Relaxed structures: MgZn2Te3

Biaxial strain was applied to MgZn2Te3 in the (11-20) plane. Positive strain is tensile. Indices refer to the conventional cell of the ordered crystal (P3m1). The atoms and the rest of the lattice relaxed, so that the only stress is the imposed one.

MgZn2Te3 (P3m1), -1.6% biaxial strain in the (11-20) plane, relaxed in r2SCAN (VASP):
{"group": "Cm", "cell": {"a": 7.486, "b": 4.453, "c": 21.369, "beta": 90.0}, "sites": [["Mg", "2a", 0.1671, 0.5, 0.1639], ["Mg", "2a", 0.4942, 0.5, 0.5022], ["Te", "2a", 0.0123, 0, 0.872], ["Te", "2a", 0.1678, 0.5, 0.0345], ["Te", "2a", 0.1711, 0.5, 0.7105], ["Te", "2a", 0.3289, 0, 0.2106], ["Te", "2a", 0.3322, 0, 0.5493], ["Te", "2a", 0.4878, 0.5, 0.3724], ["Zn", "2a", 0.0043, 0, 0.9954], ["Zn", "2a", 0.1758, 0.5, 0.8334], ["Zn", "2a", 0.3244, 0, 0.3334], ["Zn", "2a", 0.3341, 0, 0.6724]]}

MgZn2Te3 (P3m1), -1.6% biaxial strain in the (11-20) plane, relaxed in PBEsol (VASP):
{"group": "Cm", "cell": {"a": 7.432, "b": 4.427, "c": 21.285, "beta": 90.0}, "sites": [["Mg", "2a", 0.1693, 0.5, 0.1631], ["Mg", "2a", 0.4938, 0.5, 0.5021], ["Te", "2a", 0.01, 0, 0.8716], ["Te", "2a", 0.1668, 0.5, 0.0334], ["Te", "2a", 0.1707, 0.5, 0.7109], ["Te", "2a", 0.3308, 0, 0.2112], ["Te", "2a", 0.3322, 0, 0.5505], ["Te", "2a", 0.4894, 0.5, 0.3722], ["Zn", "2a", 0.0037, 0, 0.9946], ["Zn", "2a", 0.173, 0.5, 0.8335], ["Zn", "2a", 0.3265, 0, 0.3338], ["Zn", "2a", 0.3337, 0, 0.6731]]}

MgZn2Te3 (P3m1), -0.8% biaxial strain in the (11-20) plane, relaxed in r2SCAN (VASP):
{"group": "Cm", "cell": {"a": 7.547, "b": 4.422, "c": 21.542, "beta": 90.0}, "sites": [["Mg", "2a", 0.1673, 0.5, 0.1636], ["Mg", "2a", 0.4971, 0.5, 0.5022], ["Te", "2a", 0.0035, 0, 0.872], ["Te", "2a", 0.1679, 0.5, 0.0345], ["Te", "2a", 0.1685, 0.5, 0.7108], ["Te", "2a", 0.3317, 0, 0.211], ["Te", "2a", 0.3327, 0, 0.5498], ["Te", "2a", 0.4956, 0.5, 0.3728], ["Zn", "2a", 0.003, 0, 0.9947], ["Zn", "2a", 0.1684, 0.5, 0.8331], ["Zn", "2a", 0.3307, 0, 0.3333], ["Zn", "2a", 0.3335, 0, 0.6723]]}

MgZn2Te3 (P3m1), -0.8% biaxial strain in the (11-20) plane, relaxed in PBEsol (VASP):
{"group": "Cm", "cell": {"a": 7.492, "b": 4.391, "c": 21.458, "beta": 90.0}, "sites": [["Mg", "2a", 0.1681, 0.5, 0.1628], ["Mg", "2a", 0.4976, 0.5, 0.502], ["Te", "2a", 0.0035, 0, 0.8718], ["Te", "2a", 0.1661, 0.5, 0.0335], ["Te", "2a", 0.1684, 0.5, 0.7112], ["Te", "2a", 0.3324, 0, 0.2116], ["Te", "2a", 0.3333, 0, 0.5509], ["Te", "2a", 0.4963, 0.5, 0.3724], ["Zn", "2a", 0.0011, 0, 0.9942], ["Zn", "2a", 0.1683, 0.5, 0.8332], ["Zn", "2a", 0.3315, 0, 0.3335], ["Zn", "2a", 0.3334, 0, 0.673]]}

MgZn2Te3 (P3m1), +0.8% biaxial strain in the (11-20) plane, relaxed in r2SCAN (VASP):
{"group": "Cm", "cell": {"a": 7.668, "b": 4.363, "c": 21.89, "beta": 90.0}, "sites": [["Mg", "2a", 0.3333, 0, 0.8367], ["Mg", "2a", 0.4967, 0.5, 0.4982], ["Te", "2a", 0.0048, 0, 0.1276], ["Te", "2a", 0.1644, 0.5, 0.7885], ["Te", "2a", 0.1655, 0.5, 0.4498], ["Te", "2a", 0.3347, 0, 0.2888], ["Te", "2a", 0.3358, 0, 0.9653], ["Te", "2a", 0.4946, 0.5, 0.627], ["Zn", "2a", 0.0043, 0, 0.0057], ["Zn", "2a", 0.1628, 0.5, 0.6671], ["Zn", "2a", 0.1664, 0.5, 0.3281], ["Zn", "2a", 0.3366, 0, 0.1673]]}

MgZn2Te3 (P3m1), +0.8% biaxial strain in the (11-20) plane, relaxed in PBEsol (VASP):
{"group": "Cm", "cell": {"a": 7.613, "b": 4.332, "c": 21.804, "beta": 90.0}, "sites": [["Mg", "2a", 0.3345, 0, 0.8376], ["Mg", "2a", 0.4976, 0.5, 0.4982], ["Te", "2a", 0.0035, 0, 0.1279], ["Te", "2a", 0.1656, 0.5, 0.788], ["Te", "2a", 0.1664, 0.5, 0.4485], ["Te", "2a", 0.3333, 0, 0.9664], ["Te", "2a", 0.3348, 0, 0.2883], ["Te", "2a", 0.4964, 0.5, 0.6273], ["Zn", "2a", 0.0015, 0, 0.0064], ["Zn", "2a", 0.1647, 0.5, 0.667], ["Zn", "2a", 0.1665, 0.5, 0.3273], ["Zn", "2a", 0.3352, 0, 0.1672]]}

MgZn2Te3 (P3m1), +1.6% biaxial strain in the (11-20) plane, relaxed in r2SCAN (VASP):
{"group": "Cm", "cell": {"a": 7.729, "b": 4.34, "c": 22.063, "beta": 90.0}, "sites": [["Mg", "2a", 0.3349, 0, 0.8368], ["Mg", "2a", 0.4952, 0.5, 0.4982], ["Te", "2a", 0.0064, 0, 0.1276], ["Te", "2a", 0.1643, 0.5, 0.7882], ["Te", "2a", 0.1657, 0.5, 0.4496], ["Te", "2a", 0.3343, 0, 0.9652], ["Te", "2a", 0.3356, 0, 0.2887], ["Te", "2a", 0.4937, 0.5, 0.6268], ["Zn", "2a", 0.0037, 0, 0.006], ["Zn", "2a", 0.1635, 0.5, 0.6671], ["Zn", "2a", 0.166, 0.5, 0.3284], ["Zn", "2a", 0.3367, 0, 0.1676]]}

MgZn2Te3 (P3m1), +1.6% biaxial strain in the (11-20) plane, relaxed in PBEsol (VASP):
{"group": "Cm", "cell": {"a": 7.673, "b": 4.306, "c": 21.977, "beta": 90.0}, "sites": [["Mg", "2a", 0.3346, 0, 0.8377], ["Mg", "2a", 0.4949, 0.5, 0.4982], ["Te", "2a", 0.008, 0, 0.1278], ["Te", "2a", 0.1637, 0.5, 0.7877], ["Te", "2a", 0.1657, 0.5, 0.4482], ["Te", "2a", 0.3341, 0, 0.9663], ["Te", "2a", 0.3365, 0, 0.2881], ["Te", "2a", 0.492, 0.5, 0.6271], ["Zn", "2a", 0.0037, 0, 0.0067], ["Zn", "2a", 0.1617, 0.5, 0.6672], ["Zn", "2a", 0.1667, 0.5, 0.3275], ["Zn", "2a", 0.3383, 0, 0.1674]]}

MgZn2Te3 (P3m1), +1.6% biaxial strain in the (11-20) plane, other dimensions held, relaxed in r2SCAN (VASP):
{"group": "Cm", "cell": {"a": 7.729, "b": 4.392, "c": 22.063, "beta": 90.0}, "sites": [["Mg", "2a", 0.3343, 0, 0.8365], ["Mg", "2a", 0.4971, 0.5, 0.498], ["Te", "2a", 0.004, 0, 0.1277], ["Te", "2a", 0.1654, 0.5, 0.7884], ["Te", "2a", 0.166, 0.5, 0.4498], ["Te", "2a", 0.3343, 0, 0.9653], ["Te", "2a", 0.3343, 0, 0.2888], ["Te", "2a", 0.4961, 0.5, 0.6269], ["Zn", "2a", 0.0024, 0, 0.0059], ["Zn", "2a", 0.1644, 0.5, 0.6669], ["Zn", "2a", 0.1659, 0.5, 0.3283], ["Zn", "2a", 0.3357, 0, 0.1674]]}

MgZn2Te3 (P3m1), +1.6% biaxial strain in the (11-20) plane, other dimensions held, relaxed in PBEsol (VASP):
{"group": "Cm", "cell": {"a": 7.673, "b": 4.36, "c": 21.977, "beta": 90.0}, "sites": [["Mg", "2a", 0.3345, 0, 0.8374], ["Mg", "2a", 0.4975, 0.5, 0.498], ["Te", "2a", 0.0039, 0, 0.1279], ["Te", "2a", 0.1654, 0.5, 0.788], ["Te", "2a", 0.1665, 0.5, 0.4485], ["Te", "2a", 0.3333, 0, 0.9664], ["Te", "2a", 0.3348, 0, 0.2883], ["Te", "2a", 0.496, 0.5, 0.6273], ["Zn", "2a", 0.0016, 0, 0.0065], ["Zn", "2a", 0.1643, 0.5, 0.6671], ["Zn", "2a", 0.1664, 0.5, 0.3274], ["Zn", "2a", 0.3357, 0, 0.1673]]}
